Crystal record: C6H4IN3 (Fdd2)

This crystal was derived from C6H4ClN3 (Fdd2) by replacing Cl by I.

Our DFT code relaxed the cell in rVV10, with our DFT code's soft PAW datasets, plane waves to 420 eV, Gaussian smearing of 0.02 eV. That geometry also served for the hybrid DD-r2SCANH+SOC (our DFT code). A copy was also relaxed with the hybrid HSE06+D3(BJ) (our DFT code).

Computing times, on virtual CPUs of a shared AMD EPYC server
Method | k-points | One run
rVV10 (our DFT code) | 3×3×3 | 1.7 min on 2 CPUs
r2SCAN+D3(BJ) (our DFT code) | 3×3×3 | 67 s on 2 CPUs
TASK (VASP) | 3×3×3 | not given
DD-r2SCANH+SOC (our DFT code) | 2×2×2 | 4 min on 12 CPUs
HSE06+D3(BJ) (our DFT code) | 2×2×2 | 2.2 min on 2 CPUs
One run is the wall time to compute the 56-atom cell from scratch, at fixed geometry with those k-points, plus any analysis of its bands, orbitals and charges, which differs between methods. One run of DD-r2SCANH+SOC (our DFT code) leaves out the run for its permittivity. Semilocal runs correct the energies, forces and stresses of HSE06+D3(BJ) (our DFT code) for a coarse k-mesh, and a single run's time leaves them out.

The formation energy's elemental references include diamond-cubic C and the I2 molecule. HSE06+D3(BJ) (our DFT code): In tests on layered crystals, this functional made a layer's own lattice about 1% too small, and put the layers about 3% too close. DD-r2SCANH is a dielectric-dependent global hybrid on r2SCAN, whose share of exact exchange is 1/ε∞. By the cell's electronic permittivity in r2SCAN, 1/ε∞ is 29.5%. The HSE06+D3(BJ) k-mesh is coarse, which can put its gap about 0.05 eV off.

Band gap (eV): rVV10 gives 2.69, HSE06+D3(BJ) gives 4.02, DD-r2SCANH+SOC gives 4.87
Formation energy (eV/atom): rVV10 gives 0.055, HSE06+D3(BJ) gives 0.120
Volume per atom (Å³): rVV10 gives 12.94, HSE06+D3(BJ) gives 12.97
Harmonic-mean electron mass (m_e): HSE06+D3(BJ) gives 1.799

In rVV10 the gap is direct; the valence edge is mainly C p, I p and N p; the conduction edge is mainly N p and I p.

At 0 K, r2SCAN+D3(BJ) in our DFT code finds no imaginary vibration at the zone centre. In rVV10 it is unstable against its elements.

The crystal is orthorhombic, Fdd2 (No. 43), with a = 14.634 Å, b = 23.753 Å, c = 8.342 Å. Its sites are H 16b (0.1409, 0.0159, 0.087), 16b (0.2357, 0.1982, 0.275), 16b (0.2222, 0.0977, 0.339), 16b (0.0820, 0.0584, 0.470); C 16b (0.0186, 0.1414, 0.480), 16b (0.0252, 0.1991, 0.441), 16b (0.1039, 0.2215, 0.368), 16b (0.1736, 0.1836, 0.334), 16b (0.1656, 0.1253, 0.370), 16b (0.0885, 0.1031, 0.443); N 16b (0.0655, 0.3651, 0.051), 16b (0.1102, 0.3162, 0.053), 16b (0.1937, 0.0270, 0.738); I 16b (0.3709, 0.0554, 0.146).